K2Pb2AsSb (P3m1)

The starting structure is a calculated one from the Open Quantum Materials Database.

Our DFT code relaxed the cell in HSE06, with our DFT code's soft PAW datasets, plane waves to 420 eV, Gaussian smearing of 0.02 eV. That geometry also served for rSCAN (VASP). A copy was also relaxed with r2SCAN (our DFT code) and the machine-learned potential MACE-MPA-0.

Computing times, on virtual CPUs of a shared AMD EPYC server
Method | k-points | One run
HSE06 (our DFT code) | 6×6×2 | 83 s on 2 CPUs
HSE06 (VASP) | 5×5×2 | not given
r2SCAN (our DFT code) | 6×6×2 | 34 s on 1 CPU
rSCAN (VASP) | 6×6×2 | not given
OFR2 (VASP) | 6×6×2 | not given
HISS (our DFT code) | 5×5×2 | 60 s on 2 CPUs
MACE-MPA-0 | n/a | under 1 s on 1 CPU
One run is the wall time to compute the 6-atom cell from scratch, at fixed geometry with those k-points, plus any analysis of its bands, orbitals and charges, which differs between methods. Semilocal runs correct the energies, forces and stresses of HSE06 (VASP) and HISS (our DFT code) for a coarse k-mesh, and a single run's time leaves them out.

Spin-orbit coupling is left out of the properties listed below, though the crystal holds Pb and Sb.

Property | Method and value
Band gap (eV) | HSE06 gives 0.58, r2SCAN gives 0.48, rSCAN gives 0.42
Formation energy (eV/atom) | HSE06 gives −0.366, r2SCAN gives −0.450, MACE-MPA-0 gives −0.307
Volume per atom (Å³) | HSE06 gives 36.11, r2SCAN gives 35.82, MACE-MPA-0 gives 36.98
Bulk modulus (GPa) | MACE-MPA-0 gives 19
Harmonic-mean electron mass (m_e) | r2SCAN gives 0.302, rSCAN gives 0.271
Harmonic-mean hole mass (m_e) | r2SCAN gives 0.40, rSCAN gives 0.40
Shear modulus (GPa) | MACE-MPA-0 gives 8
Debye temperature from elasticity (K) | MACE-MPA-0 gives 126
Highest TO phonon at Γ (cm⁻¹) | MACE-MPA-0 gives 135

In HSE06 the gap is indirect. The hybrid HISS in our DFT code disagrees on the harmonic-mean electron mass, giving 0.463 m_e.

At 0 K, PBEsol in our DFT code finds no imaginary vibration at the zone centre.

Trigonal, P3m1 (No. 156), with a = 4.434 Å, c = 12.727 Å
K 1a (0, 0, 0.9990), 1b (1/3, 2/3, 0.4789)
As 1b (1/3, 2/3, 0.1637)
Sb 1a (0, 0, 0.6637)
Pb 1c (2/3, 1/3, 0.2649), 1c (2/3, 1/3, 0.7801)